Relaxed structures from a DFT study of In on Ge's site in GeO2 (P3121)

They can include metastable forms and reference structures, such as a clean host or a free molecule. Learned potentials proposed many of the starting structures, and made any amorphous part.

A periodic cell (23 Ge, 1 In and 48 O atoms, charge +3, net moment 2 μB), relaxed in DD-RSH-CAM:
72
Lattice="-4.9875 -8.6387 0 -9.9751 0 0 0 0 -11.3487" pbc="T T T"
Ge -11.046 -2.144 -11.243
O -6.64 -0.412 -11.097
O -4.108 -4.623 -10.831
O -9.244 -4.856 -10.744
O -1.725 -0.63 -10.74
O -8.777 -7.518 -10.123
O -6.275 -3.004 -10.13
O -11.18 -3.188 -9.879
O -13.822 -8.116 -9.642
Ge -5.25 -4.258 -9.587
In -10.684 -8.386 -9.539
Ge -10.204 -4.501 -9.366
Ge -2.623 -0.024 -9.443
O -9.23 -0.462 -9.161
O -6.157 -5.614 -9.056
O -11.045 -5.95 -8.899
O -3.906 -1.065 -8.854
O -4.359 -3.762 -8.203
O -6.763 -8.076 -8.1
O -9.181 -4.123 -8.036
O -11.57 -8.299 -7.795
Ge -6.079 -6.565 -7.63
Ge -3.796 -2.289 -7.578
Ge -11.154 -6.736 -7.303
O -2.161 -2.462 -7.11
O -4.496 -6.767 -7.037
O -9.498 -6.861 -6.847
Ge -8.722 -3.309 -6.634
O -7.075 -2.937 -6.603
O -6.966 -5.924 -6.286
O -12.052 -5.876 -6.153
O -9.627 -1.956 -6.157
O -4.633 -1.678 -6.224
Ge -1.311 -1.956 -5.713
Ge -8.492 -6.286 -5.628
Ge -3.685 -6.208 -5.638
Ge -6.159 -1.953 -5.513
O -9.095 -4.575 -5.294
O -1.801 -0.418 -5.163
O -6.884 -0.472 -5.1
O -4.252 -4.702 -5.025
O -11.385 -3.101 -4.412
O -13.796 -7.302 -4.325
O -8.571 -7.224 -4.208
O -6.019 -2.854 -4.038
Ge -10.243 -4.244 -3.883
Ge -12.83 -8.609 -3.769
Ge -7.682 -8.638 -3.763
Ge -5.239 -4.318 -3.698
O -10.958 -5.748 -3.564
O -6.332 -5.529 -3.212
O -3.636 -1.352 -3.25
O -8.848 -1.231 -3.187
O -9.267 -3.853 -2.554
O -11.792 -8.131 -2.491
O -6.7 -8.232 -2.417
O -4.117 -4.019 -2.251
Ge -11.078 -6.645 -2.091
Ge -6.19 -6.683 -1.93
Ge -8.662 -2.369 -1.915
Ge -3.527 -2.315 -1.848
O -4.537 -6.685 -1.477
O -7.032 -2.675 -1.486
O -9.569 -6.945 -1.342
O -1.975 -2.7 -1.267
O -11.997 -5.668 -0.992
Ge -3.678 -5.318 -0.954
O -4.504 -1.833 -0.564
O -7.028 -6.129 -0.538
O -9.461 -1.917 -0.467
Ge -6.19 -1.985 -0.175
Ge -8.647 -6.297 -0.059

A periodic cell (23 Ge, 1 In and 48 O atoms, charge +2, net moment 1 μB), relaxed in DD-RSH-CAM:
72
Lattice="-4.9875 -8.6387 0 -9.9751 0 0 0 0 -11.3487" pbc="T T T"
Ge -13.675 -6.894 -11.136
O -9.14 -4.737 -10.819
O -6.734 -0.803 -10.801
O -1.692 -0.469 -10.768
O -4.066 -5.457 -10.35
O -6.127 -3.488 -10.347
O -11.333 -3.129 -10.225
O -8.739 -7.426 -10.083
In -10.772 -8 -9.92
Ge -10.163 -4.173 -9.55
O -13.855 -8.027 -9.515
Ge -5.211 -4.555 -9.413
O -8.911 -0.647 -9.399
Ge -2.644 -0.03 -9.423
O -10.878 -5.568 -8.85
O -3.829 -1.169 -8.916
O -6.34 -5.658 -8.749
O -9.175 -3.271 -8.484
O -4.298 -3.829 -8.16
O -6.741 -8.201 -8.051
O -11.55 -7.98 -8.109
Ge -8.683 -1.88 -7.681
Ge -3.718 -2.327 -7.605
Ge -6.166 -6.703 -7.396
Ge -11.039 -6.54 -7.377
O -7.086 -2.166 -7.208
O -2.083 -2.505 -7.108
O -4.523 -6.897 -6.951
O -9.419 -6.78 -6.877
O -9.659 -1.418 -6.383
O -4.573 -1.737 -6.248
O -12.014 -5.898 -6.136
O -6.972 -6.061 -6.027
Ge -6.194 -1.886 -5.731
Ge -1.235 -1.893 -5.737
Ge -3.653 -6.227 -5.627
Ge -8.593 -6.224 -5.488
O -4.298 -4.723 -5.152
O -1.863 -0.41 -5.157
O -6.759 -0.391 -5.129
O -9.337 -4.767 -5.005
O -6.365 -3.094 -4.508
O -11.237 -2.989 -4.412
O -13.683 -7.275 -4.264
O -8.736 -7.286 -4.154
Ge -12.721 -8.608 -3.784
Ge -7.759 -8.635 -3.762
Ge -5.311 -4.29 -3.839
Ge -10.337 -4.271 -3.699
O -3.811 -1.262 -3.283
O -8.74 -1.249 -3.268
O -6.162 -5.651 -3.2
O -11.36 -5.462 -2.926
O -11.697 -8.198 -2.463
O -4.333 -3.839 -2.499
O -6.739 -8.245 -2.427
O -9.317 -3.824 -2.404
Ge -3.647 -2.364 -1.985
Ge -6.063 -6.767 -1.911
Ge -8.629 -2.331 -1.937
Ge -11.152 -6.738 -1.801
O -7.006 -2.668 -1.512
O -2.006 -2.523 -1.511
O -4.511 -7.197 -1.241
O -9.551 -6.918 -1.21
O -4.465 -1.848 -0.57
O -9.507 -1.721 -0.584
O -6.9 -6.152 -0.521
O -11.967 -6.764 -0.16
Ge -6.094 -2.208 -0.133
Ge -1.164 -1.96 -0.134
Ge -8.517 -6.205 -0.037

A periodic cell (23 Ge, 1 In and 48 O atoms, charge +1), relaxed in DD-RSH-CAM:
72
Lattice="-4.9875 -8.6387 0 -9.9751 0 0 0 0 -11.3487" pbc="T T T"
Ge -11.174 -2.138 -11.272
Ge -5.977 -1.683 -10.97
O -4.346 -4.554 -10.922
O -9.017 -4.762 -10.681
O -1.403 -0.59 -10.494
O -8.597 -7.469 -10.142
O -11.267 -3.324 -10.06
In -9.028 -0.298 -10.053
O -6.616 -0.151 -10.144
O -13.877 -7.026 -10.034
O -6.102 -2.851 -9.754
Ge -10.156 -4.482 -9.422
Ge -5.181 -4.27 -9.439
Ge -2.653 -0.021 -9.401
O -11.092 -5.908 -9.206
O -8.949 -1.897 -9.006
O -6.259 -5.495 -8.919
O -3.628 -1.335 -8.922
O -6.49 -0.026 -8.712
O -6.691 -8.108 -8.105
O -4.107 -3.938 -8.139
Ge -11.074 -7.033 -7.931
O -9.426 -4.166 -7.892
Ge -6.224 -6.549 -7.557
Ge -3.601 -2.406 -7.555
Ge -8.734 -2.623 -7.487
O -9.548 -7.101 -7.12
O -4.662 -6.868 -6.976
O -7.107 -2.747 -6.963
O -2.021 -2.588 -6.935
O -12.049 -6.498 -6.617
O -7.196 -5.974 -6.285
O -4.595 -1.775 -6.316
O -9.517 -1.766 -6.213
Ge -13.545 -6.339 -5.783
Ge -8.795 -6.304 -5.765
Ge -6.169 -2.059 -5.702
Ge -1.142 -1.919 -5.616
O -9.313 -4.775 -5.149
O -3.987 -4.785 -5.135
O -6.732 -0.544 -5.134
O -1.819 -0.425 -5.128
O -13.583 -7.332 -4.383
O -8.815 -7.344 -4.391
O -6.117 -3.107 -4.349
O -11.099 -2.902 -4.208
Ge -12.598 -8.591 -3.784
Ge -7.787 -8.583 -3.802
Ge -5.043 -4.335 -3.836
Ge -10.088 -4.197 -3.725
O -6.065 -5.62 -3.345
O -11.132 -5.435 -3.189
O -3.799 -1.201 -3.187
O -8.629 -1.161 -3.105
O -11.638 -8.062 -2.458
O -6.797 -8.123 -2.47
O -4.262 -3.776 -2.395
O -9.062 -3.726 -2.383
Ge -6.081 -6.649 -1.981
Ge -11.099 -6.539 -1.888
Ge -8.525 -2.212 -1.769
Ge -3.723 -2.247 -1.835
O -4.488 -6.881 -1.378
O -9.507 -6.784 -1.312
O -2.097 -2.48 -1.309
O -7.031 -2.06 -0.939
O -6.942 -6.015 -0.629
O -12.04 -5.897 -0.605
O -9.554 -1.677 -0.437
O -4.469 -1.54 -0.427
Ge -3.685 -6.061 -0.079
Ge -8.521 -6.253 -0.019

A periodic cell (23 Ge, 1 In and 48 O atoms, net moment 1 μB), relaxed in DD-RSH-CAM:
72
Lattice="-4.9875 -8.6387 0 -9.9751 0 0 0 0 -11.3487" pbc="T T T"
Ge -11.063 -2.068 -11.289
O -6.678 -0.397 -10.989
O -4.342 -4.568 -10.928
O -9.221 -4.821 -10.756
O -1.653 -0.539 -10.771
O -8.638 -7.406 -10.061
O -14.029 -7.098 -10.097
O -11.244 -3.19 -10.004
O -6.197 -2.888 -10.009
Ge -7.609 -8.633 -9.464
Ge -5.222 -4.22 -9.486
Ge -10.226 -4.444 -9.408
In -13.015 -8.539 -9.266
O -11.194 -5.765 -8.9
O -6.254 -5.455 -8.903
O -8.992 -1.554 -8.878
O -3.636 -1.245 -8.892
O -6.625 -8.097 -8.164
O -4.221 -3.812 -8.158
O -9.299 -4.07 -8.005
O -11.598 -8.298 -7.93
Ge -6.074 -6.574 -7.607
Ge -3.623 -2.32 -7.56
Ge -11.027 -6.768 -7.495
Ge -8.704 -2.527 -7.524
O -4.442 -6.819 -7.104
O -9.392 -6.895 -6.996
O -7.054 -2.637 -7.033
O -2.039 -2.596 -6.971
O -4.559 -1.709 -6.261
O -11.92 -6.068 -6.184
O -6.925 -6.027 -6.216
O -9.489 -1.894 -6.122
Ge -13.55 -6.272 -5.707
Ge -8.535 -6.254 -5.664
Ge -6.171 -1.954 -5.728
Ge -11.117 -2.018 -5.627
O -4.187 -4.769 -5.153
O -9.194 -4.777 -5.096
O -6.769 -0.475 -5.102
O -1.698 -0.475 -5.131
O -13.734 -7.374 -4.398
O -6.191 -3.019 -4.376
O -8.638 -7.333 -4.33
O -11.241 -3.085 -4.284
Ge -12.747 -8.637 -3.786
Ge -7.657 -8.629 -3.803
Ge -10.203 -4.352 -3.775
Ge -5.19 -4.294 -3.841
O -6.246 -5.54 -3.315
O -3.642 -1.289 -3.261
O -11.208 -5.624 -3.228
O -8.769 -1.262 -3.203
O -6.701 -8.15 -2.461
O -4.219 -3.848 -2.486
O -11.814 -8.164 -2.418
O -9.225 -3.888 -2.435
Ge -6.148 -6.606 -1.973
Ge -11.179 -6.666 -1.864
Ge -8.643 -2.374 -1.903
Ge -3.535 -2.376 -1.941
O -4.519 -6.729 -1.48
O -6.997 -2.564 -1.42
O -9.58 -6.928 -1.308
O -1.95 -2.608 -1.34
O -7.051 -6.016 -0.635
O -4.449 -1.737 -0.618
O -12.061 -6.003 -0.546
O -9.448 -1.823 -0.49
Ge -3.74 -6.109 -0.078
Ge -6.042 -2.028 -0.12
Ge -8.626 -6.302 -0.024

A periodic cell (23 Ge, 1 In and 48 O atoms, charge -1), relaxed in DD-RSH-CAM:
72
Lattice="-4.9875 -8.6387 0 -9.9751 0 0 0 0 -11.3487" pbc="T T T"
Ge -11.071 -2.08 -11.292
O -6.701 -0.328 -11.063
O -4.325 -4.59 -10.923
O -1.653 -0.548 -10.765
O -9.236 -4.832 -10.741
O -8.614 -7.39 -10.037
O -13.992 -7.119 -10.021
O -11.261 -3.202 -10.003
O -6.215 -2.868 -10.044
In -12.836 -8.633 -9.455
Ge -7.597 -8.632 -9.457
Ge -5.247 -4.183 -9.527
Ge -10.241 -4.447 -9.392
O -11.202 -5.766 -8.875
O -6.264 -5.431 -8.916
O -9.003 -1.506 -8.886
O -3.625 -1.236 -8.876
O -6.634 -8.081 -8.152
O -4.245 -3.797 -8.179
O -9.321 -4.039 -7.996
O -11.657 -8.313 -7.869
Ge -6.07 -6.551 -7.626
Ge -3.636 -2.325 -7.559
Ge -11.07 -6.79 -7.475
Ge -8.719 -2.483 -7.548
O -4.461 -6.781 -7.077
O -9.425 -6.896 -6.983
O -7.076 -2.647 -7.036
O -2.059 -2.608 -6.953
O -4.576 -1.716 -6.261
O -11.931 -6.062 -6.153
O -6.944 -6.02 -6.233
O -9.5 -1.888 -6.121
Ge -13.565 -6.266 -5.688
Ge -8.544 -6.26 -5.666
Ge -6.193 -1.96 -5.739
Ge -11.121 -2.033 -5.616
O -9.191 -4.788 -5.075
O -4.189 -4.759 -5.13
O -6.793 -0.487 -5.11
O -1.705 -0.495 -5.109
O -13.751 -7.38 -4.384
O -6.209 -3.031 -4.388
O -8.632 -7.345 -4.332
O -11.233 -3.103 -4.279
Ge -5.201 -4.287 -3.824
Ge -7.768 -0.006 -3.786
Ge -2.675 -0.002 -3.784
Ge -10.192 -4.36 -3.747
O -6.238 -5.551 -3.299
O -11.196 -5.623 -3.189
O -8.767 -1.266 -3.184
O -3.648 -1.298 -3.244
O -11.767 -8.167 -2.47
O -6.703 -8.149 -2.451
O -4.219 -3.849 -2.485
O -9.198 -3.884 -2.429
Ge -6.139 -6.61 -1.951
Ge -8.589 -2.379 -1.877
Ge -3.572 -2.375 -1.902
Ge -11.182 -6.691 -1.835
O -4.521 -6.757 -1.438
O -6.957 -2.592 -1.412
O -9.568 -6.926 -1.303
O -1.972 -2.614 -1.333
O -7.054 -6.021 -0.622
O -4.455 -1.729 -0.593
O -12.069 -6.002 -0.541
O -9.461 -1.855 -0.492
Ge -6.098 -1.847 -0.097
Ge -8.629 -6.305 -0.01
Ge -3.735 -6.153 -0.019

A periodic cell (23 Ge, 1 In and 48 O atoms, net moment 1 μB), relaxed in DD-RSH-CAM:
72
Lattice="-4.9875 -8.6387 0 -9.9751 0 0 0 0 -11.3487" pbc="T T T"
Ge -11.088 -2.059 -11.29
O -4.339 -4.562 -10.941
O -6.708 -0.407 -10.919
O -1.675 -0.53 -10.766
O -9.207 -4.805 -10.75
O -14.046 -7.069 -10.092
O -8.654 -7.394 -10.048
O -11.248 -3.182 -10.002
O -6.199 -2.912 -9.987
Ge -7.632 -8.632 -9.458
Ge -5.209 -4.239 -9.484
Ge -10.221 -4.426 -9.406
In -13.073 -8.504 -9.21
O -11.187 -5.748 -8.9
O -6.247 -5.464 -8.89
O -8.998 -1.557 -8.869
O -3.656 -1.252 -8.895
O -6.64 -8.108 -8.16
O -4.193 -3.834 -8.164
O -11.578 -8.295 -7.952
O -9.304 -4.067 -7.991
Ge -6.082 -6.589 -7.599
Ge -3.623 -2.333 -7.565
Ge -11.02 -6.765 -7.505
Ge -8.708 -2.526 -7.51
O -4.446 -6.854 -7.104
O -9.389 -6.893 -6.988
O -7.062 -2.646 -7.013
O -2.035 -2.585 -6.975
O -4.557 -1.733 -6.26
O -11.925 -6.076 -6.195
O -6.921 -6.041 -6.201
O -9.493 -1.874 -6.114
Ge -13.55 -6.287 -5.712
Ge -8.536 -6.254 -5.653
Ge -6.166 -1.966 -5.716
Ge -11.123 -2.005 -5.625
O -4.201 -4.789 -5.159
O -9.185 -4.768 -5.096
O -6.752 -0.482 -5.093
O -1.718 -0.469 -5.123
O -13.722 -7.383 -4.396
O -6.191 -3.034 -4.368
O -8.65 -7.329 -4.315
O -11.236 -3.075 -4.284
Ge -7.674 -8.631 -3.79
Ge -10.195 -4.339 -3.776
Ge -5.194 -4.314 -3.838
Ge -7.744 -0.002 -3.78
O -6.254 -5.554 -3.306
O -3.667 -1.289 -3.254
O -11.201 -5.613 -3.233
O -8.76 -1.259 -3.2
O -4.223 -3.857 -2.486
O -11.794 -8.155 -2.417
O -6.712 -8.159 -2.449
O -9.221 -3.877 -2.433
Ge -6.15 -6.618 -1.963
Ge -11.164 -6.653 -1.87
Ge -8.649 -2.361 -1.891
Ge -3.565 -2.375 -1.931
O -4.515 -6.737 -1.487
O -7.011 -2.545 -1.388
O -9.565 -6.908 -1.31
O -1.982 -2.609 -1.33
O -12.054 -6 -0.551
O -7.039 -6.027 -0.615
O -4.477 -1.725 -0.613
O -9.48 -1.805 -0.498
Ge -3.733 -6.104 -0.089
Ge -6.062 -2.021 -0.082
Ge -8.623 -6.291 -0.012

A periodic cell (23 Ge, 1 In and 48 O atoms, charge +1, net moment 2 μB), relaxed in DD-RSH-CAM:
72
Lattice="-4.9875 -8.6387 0 -9.9751 0 0 0 0 -11.3487" pbc="T T T"
Ge -11.056 -2.043 -11.281
O -6.666 -0.417 -11.011
O -4.294 -4.59 -10.837
O -9.23 -4.822 -10.749
O -1.628 -0.512 -10.742
O -13.925 -7.184 -10.175
O -8.66 -7.417 -10.048
O -11.251 -3.178 -10.008
O -6.21 -2.895 -10.021
Ge -7.622 -8.637 -9.444
Ge -10.246 -4.438 -9.412
Ge -5.248 -4.204 -9.431
In -7.856 -0.087 -9.23
O -11.228 -5.761 -8.913
O -6.224 -5.504 -8.912
O -9.022 -1.575 -8.853
O -3.653 -1.253 -8.89
O -6.637 -8.101 -8.145
O -4.237 -3.805 -8.123
O -9.325 -4.084 -7.996
O -11.539 -8.28 -7.897
Ge -6.085 -6.588 -7.569
Ge -11.015 -6.721 -7.481
Ge -8.736 -2.554 -7.481
Ge -3.627 -2.308 -7.538
O -4.43 -6.808 -7.122
O -9.38 -6.847 -6.993
O -7.069 -2.614 -7.039
O -2.041 -2.586 -6.965
O -11.922 -6.039 -6.18
O -6.916 -6.013 -6.184
O -4.571 -1.703 -6.246
O -9.506 -1.894 -6.094
Ge -13.552 -6.263 -5.707
Ge -6.179 -1.961 -5.712
Ge -8.535 -6.228 -5.641
Ge -1.165 -2.001 -5.61
O -4.202 -4.766 -5.152
O -9.182 -4.739 -5.092
O -6.782 -0.479 -5.101
O -1.722 -0.454 -5.132
O -13.735 -7.36 -4.393
O -6.19 -3.022 -4.355
O -8.654 -7.31 -4.308
O -11.263 -3.065 -4.264
Ge -12.756 -8.633 -3.791
Ge -7.683 -8.623 -3.804
Ge -10.202 -4.32 -3.776
Ge -5.185 -4.296 -3.828
O -6.237 -5.54 -3.281
O -3.66 -1.294 -3.265
O -11.195 -5.613 -3.249
O -8.782 -1.245 -3.191
O -4.201 -3.875 -2.457
O -11.816 -8.156 -2.419
O -6.727 -8.164 -2.449
O -9.241 -3.873 -2.419
Ge -6.19 -6.623 -1.961
Ge -3.513 -2.38 -1.952
Ge -11.125 -6.673 -1.913
Ge -8.653 -2.361 -1.898
O -4.558 -6.802 -1.419
O -7.002 -2.571 -1.429
O -9.55 -6.936 -1.307
O -1.934 -2.595 -1.333
O -12.02 -5.992 -0.581
O -7.038 -6.025 -0.595
O -4.425 -1.766 -0.61
O -9.433 -1.792 -0.471
Ge -3.693 -5.998 -0.209
Ge -6.022 -2.059 -0.149
Ge -8.625 -6.303 0

A periodic cell (24 Ge and 48 O atoms), relaxed in DD-RSH-CAM:
72
Lattice="-4.9875 -8.6387 0 -9.9751 0 0 0 0 -11.3487" pbc="T T T"
O -9.226 -4.782 -10.806
O -4.276 -4.785 -10.819
O -1.738 -0.46 -10.811
O -6.718 -0.45 -10.813
O -8.696 -7.358 -10.012
O -13.674 -7.347 -10.019
O -11.194 -3.034 -10.018
O -6.197 -3.012 -10
Ge -12.67 -8.621 -9.47
Ge -7.69 -8.633 -9.467
Ge -10.192 -4.309 -9.466
Ge -5.215 -4.308 -9.463
O -11.179 -5.592 -8.909
O -6.218 -5.577 -8.896
O -8.679 -1.257 -8.907
O -3.692 -1.278 -8.916
O -11.691 -8.163 -8.134
O -6.715 -8.168 -8.131
O -4.22 -3.856 -8.138
O -9.216 -3.843 -8.137
Ge -11.09 -6.662 -7.567
Ge -6.114 -6.665 -7.57
Ge -3.622 -2.351 -7.578
Ge -8.603 -2.34 -7.577
O -9.485 -6.891 -7.017
O -4.502 -6.888 -7.032
O -7.013 -2.601 -7.001
O -2.024 -2.591 -7.01
O -4.52 -1.73 -6.252
O -11.985 -6.067 -6.229
O -6.992 -6.076 -6.215
O -9.5 -1.74 -6.24
Ge -13.593 -6.292 -5.683
Ge -8.602 -6.296 -5.669
Ge -11.101 -1.976 -5.682
Ge -6.114 -1.972 -5.676
O -9.199 -4.788 -5.121
O -4.224 -4.788 -5.127
O -6.723 -0.466 -5.13
O -1.728 -0.47 -5.13
O -13.691 -7.372 -4.35
O -8.7 -7.38 -4.34
O -11.179 -3.051 -4.342
O -6.179 -3.037 -4.329
Ge -10.182 -4.33 -3.788
Ge -5.197 -4.332 -3.786
Ge -7.703 -0.01 -3.794
Ge -2.709 -0.02 -3.795
O -11.181 -5.616 -3.255
O -8.689 -1.302 -3.251
O -3.7 -1.311 -3.255
O -6.209 -5.608 -3.249
O -11.739 -8.179 -2.442
O -6.739 -8.186 -2.449
O -9.225 -3.866 -2.438
O -4.231 -3.884 -2.435
Ge -11.13 -6.671 -1.899
Ge -6.136 -6.677 -1.905
Ge -8.615 -2.358 -1.897
Ge -3.628 -2.369 -1.902
O -9.535 -6.917 -1.325
O -4.534 -6.909 -1.349
O -7.013 -2.582 -1.334
O -2.023 -2.591 -1.344
O -7.032 -6.059 -0.578
O -12.031 -6.019 -0.588
O -9.507 -1.73 -0.571
O -4.515 -1.739 -0.573
Ge -8.629 -6.291 -0.008
Ge -3.645 -6.283 -0.017
Ge -6.117 -1.961 -0.009
Ge -1.135 -1.966 -0.012

A periodic cell (23 Ge, 1 In and 48 O atoms, charge +1), relaxed in r2SCAN:
72
Lattice="-4.9875 -8.6387 0 -9.9751 0 0 0 0 -11.3487" pbc="T T T"
Ge -11.178 -2.114 -11.302
O -4.335 -4.465 -10.971
Ge -5.957 -1.691 -10.99
O -9.035 -4.644 -10.749
O -1.429 -0.49 -10.579
O -6.633 -0.102 -10.196
O -8.716 -7.404 -10.065
O -11.396 -3.279 -10.016
In -9.046 -0.241 -9.968
O -13.903 -6.933 -9.946
O -6.195 -2.851 -9.717
Ge -10.19 -4.432 -9.422
Ge -5.223 -4.301 -9.444
Ge -2.713 -0.019 -9.403
O -11.158 -5.901 -9.245
O -6.36 -5.555 -8.962
O -9.034 -1.966 -9.039
O -3.729 -1.382 -8.977
O -6.546 -0.049 -8.681
O -6.673 -8.227 -8.052
O -4.127 -4.039 -8.079
Ge -11.052 -7.023 -7.911
O -9.399 -4.245 -7.845
Ge -3.585 -2.448 -7.553
Ge -6.197 -6.605 -7.545
Ge -8.701 -2.647 -7.464
O -9.444 -7.156 -7.168
O -4.553 -6.951 -7.064
O -7.008 -2.788 -7.013
O -1.921 -2.611 -7.019
O -11.919 -6.382 -6.503
O -7.097 -5.958 -6.192
O -4.492 -1.747 -6.219
O -9.42 -1.698 -6.149
Ge -13.523 -6.3 -5.784
Ge -8.778 -6.27 -5.762
Ge -6.143 -2.027 -5.677
Ge -1.121 -1.86 -5.631
O -9.292 -4.665 -5.209
O -4.046 -4.693 -5.208
O -6.725 -0.433 -5.214
O -1.817 -0.306 -5.19
O -13.657 -7.266 -4.312
O -8.897 -7.281 -4.311
O -6.227 -3.054 -4.248
O -11.197 -2.847 -4.171
Ge -12.63 -8.586 -3.786
Ge -7.825 -8.58 -3.793
Ge -5.117 -4.354 -3.83
Ge -10.137 -4.182 -3.736
O -6.163 -5.696 -3.384
O -11.219 -5.494 -3.302
O -3.886 -1.266 -3.273
O -8.701 -1.228 -3.191
O -11.639 -8.16 -2.384
O -6.809 -8.244 -2.378
O -4.277 -3.89 -2.336
O -9.09 -3.825 -2.322
Ge -6.056 -6.712 -1.954
Ge -11.068 -6.564 -1.916
Ge -3.721 -2.291 -1.853
Ge -8.494 -2.253 -1.785
O -4.393 -6.953 -1.406
O -9.406 -6.812 -1.402
O -2.022 -2.541 -1.42
O -6.895 -2.17 -1.069
O -11.942 -5.836 -0.568
O -6.846 -6.004 -0.535
O -9.494 -1.648 -0.407
O -4.368 -1.488 -0.388
Ge -3.642 -6.028 -0.076
Ge -8.51 -6.208 -0.014

A periodic cell (23 Ge, 1 In and 48 O atoms, charge +2, atomic moments summing to 0.8 μB), relaxed in r2SCAN:
72
Lattice="-4.9875 -8.6387 0 -9.9751 0 0 0 0 -11.3487" pbc="T T T"
Ge -13.661 -6.886 -11.158
O -9.203 -4.661 -10.885
O -6.829 -0.743 -10.864
O -1.648 -0.357 -10.845
O -4.044 -5.35 -10.446
O -6.272 -3.425 -10.237
O -11.409 -3.04 -10.135
O -8.751 -7.369 -10.032
In -10.793 -7.984 -9.886
O -13.832 -8 -9.479
Ge -10.225 -4.18 -9.519
Ge -5.253 -4.562 -9.414
O -8.89 -0.699 -9.426
Ge -2.634 -0.032 -9.432
O -3.893 -1.19 -8.978
O -10.987 -5.646 -8.89
O -6.387 -5.768 -8.824
O -9.174 -3.395 -8.358
O -4.32 -3.911 -8.072
O -6.694 -8.33 -7.985
O -11.58 -8.075 -8.022
Ge -8.638 -1.876 -7.701
Ge -3.7 -2.342 -7.607
Ge -6.127 -6.756 -7.383
Ge -11.03 -6.575 -7.318
O -6.98 -2.227 -7.286
O -1.997 -2.537 -7.181
O -4.419 -6.914 -6.997
O -9.321 -6.784 -6.956
O -9.549 -1.381 -6.294
O -4.481 -1.661 -6.187
O -6.873 -6.012 -5.972
O -11.934 -5.842 -6.015
Ge -1.21 -1.855 -5.746
Ge -6.171 -1.836 -5.739
Ge -3.647 -6.177 -5.588
Ge -8.561 -6.164 -5.492
O -4.307 -4.609 -5.182
O -6.778 -0.273 -5.21
O -1.874 -0.312 -5.214
O -9.341 -4.64 -5.109
O -6.452 -3.018 -4.449
O -11.353 -2.936 -4.354
O -13.79 -7.229 -4.177
O -8.837 -7.232 -4.118
Ge -12.774 -8.614 -3.793
Ge -7.824 -8.633 -3.769
Ge -5.367 -4.266 -3.816
Ge -10.382 -4.27 -3.726
O -8.822 -1.325 -3.355
O -6.298 -5.667 -3.261
O -3.911 -1.312 -3.326
O -11.451 -5.523 -3.021
O -11.697 -8.317 -2.419
O -6.784 -8.319 -2.37
O -9.317 -3.948 -2.365
O -4.348 -3.947 -2.404
Ge -8.602 -2.395 -1.966
Ge -3.629 -2.405 -1.974
Ge -6.065 -6.783 -1.925
Ge -11.123 -6.778 -1.833
O -6.918 -2.74 -1.59
O -1.923 -2.574 -1.572
O -4.435 -7.24 -1.343
O -9.459 -6.985 -1.29
O -6.818 -6.091 -0.464
O -4.388 -1.846 -0.477
O -9.41 -1.719 -0.543
O -11.899 -6.703 -0.145
Ge -8.505 -6.167 -0.052
Ge -6.089 -2.194 -0.13
Ge -1.129 -1.932 -0.142
